Relaxed structures: Hf3ZrSe8

Biaxial strain was applied to Hf3ZrSe8 in the (001) plane. Positive strain is tensile. Indices refer to the conventional cell of the ordered crystal (Amm2). On the tetragonal axes of the simpler crystal in which Zr and Hf aren't told apart, (001) is of the type {001}. The atoms and the rest of the lattice relaxed, so that the only stress is the imposed one.

Hf3ZrSe8 (Amm2), -0.5% biaxial strain in the (001) plane, relaxed in PBEsol:
{"group": "Amm2", "cell": {"a": 4.548, "b": 9.072, "c": 13.307}, "sites": [["Hf", "2b", 0.5, 0, 0.5001], ["Hf", "4d", 0, 0.25, 0.2499], ["Se", "2a", 0, 0, 0.1033], ["Se", "2a", 0, 0, 0.3521], ["Se", "2a", 0, 0, 0.6016], ["Se", "2a", 0, 0, 0.852], ["Se", "4e", 0.5, 0.2467, 0.6481], ["Se", "4e", 0.5, 0.2486, 0.3973], ["Zr", "2b", 0.5, 0, 0.0002]]}

Hf3ZrSe8 (Amm2), -1% biaxial strain in the (001) plane, relaxed in PBEsol:
{"group": "Amm2", "cell": {"a": 4.525, "b": 9.026, "c": 13.351}, "sites": [["Hf", "2b", 0.5, 0, 0.5002], ["Hf", "4d", 0, 0.2499, 0.2498], ["Se", "2a", 0, 0, 0.1035], ["Se", "2a", 0, 0, 0.3522], ["Se", "2a", 0, 0, 0.6017], ["Se", "2a", 0, 0, 0.8521], ["Se", "4e", 0.5, 0.247, 0.648], ["Se", "4e", 0.5, 0.2486, 0.3972], ["Zr", "2b", 0.5, 0, 0.0002]]}

Hf3ZrSe8 (Amm2), -1.5% biaxial strain in the (001) plane, relaxed in PBEsol:
{"group": "Amm2", "cell": {"a": 4.502, "b": 8.98, "c": 13.396}, "sites": [["Hf", "2b", 0.5, 0, 0.5002], ["Hf", "4d", 0, 0.2499, 0.2498], ["Se", "2a", 0, 0, 0.1037], ["Se", "2a", 0, 0, 0.3523], ["Se", "2a", 0, 0, 0.6018], ["Se", "2a", 0, 0, 0.8522], ["Se", "4e", 0.5, 0.2471, 0.6479], ["Se", "4e", 0.5, 0.2487, 0.3971], ["Zr", "2b", 0.5, 0, 0.0002]]}

Hf3ZrSe8 (Amm2), -1.5% biaxial strain in the (001) plane, other dimensions held, relaxed in PBEsol:
{"group": "Amm2", "cell": {"a": 4.502, "b": 8.98, "c": 13.267}, "sites": [["Hf", "2b", 0.5, 0, 0.5001], ["Hf", "4d", 0, 0.2499, 0.2498], ["Se", "2a", 0, 0, 0.1043], ["Se", "2a", 0, 0, 0.353], ["Se", "2a", 0, 0, 0.6024], ["Se", "2a", 0, 0, 0.8528], ["Se", "4e", 0.5, 0.2471, 0.6473], ["Se", "4e", 0.5, 0.2487, 0.3965], ["Zr", "2b", 0.5, 0, 0.0003]]}
